Relaxed structures: Ga5AlN6

In Ga5AlN6, every N atom was replaced by P or As. Each began in the structure of Ga5AlN6, and the atoms and the lattice relaxed within its symmetry.

Ga5AlAs6 (Cm), relaxed in PBEsol (VASP):
{"group": "Cm", "cell": {"a": 14.868, "b": 4.0, "c": 9.544, "beta": 105.89}, "sites": [["Al", "2a", 0.111, 0.5, 0.7218], ["As", "2a", 0.0976, 0, 0.569], ["As", "2a", 0.1528, 0, 0.18], ["As", "2a", 0.2641, 0.5, 0.9032], ["As", "2a", 0.3196, 0.5, 0.5138], ["As", "2a", 0.4308, 0, 0.2364], ["As", "2a", 0.4861, 0, 0.8467], ["Ga", "2a", 0.0552, 0.5, 0.1112], ["Ga", "2a", 0.2221, 0, 0.4442], ["Ga", "2a", 0.2779, 0, 0.0562], ["Ga", "2a", 0.3885, 0.5, 0.7785], ["Ga", "2a", 0.4442, 0.5, 0.389]]}
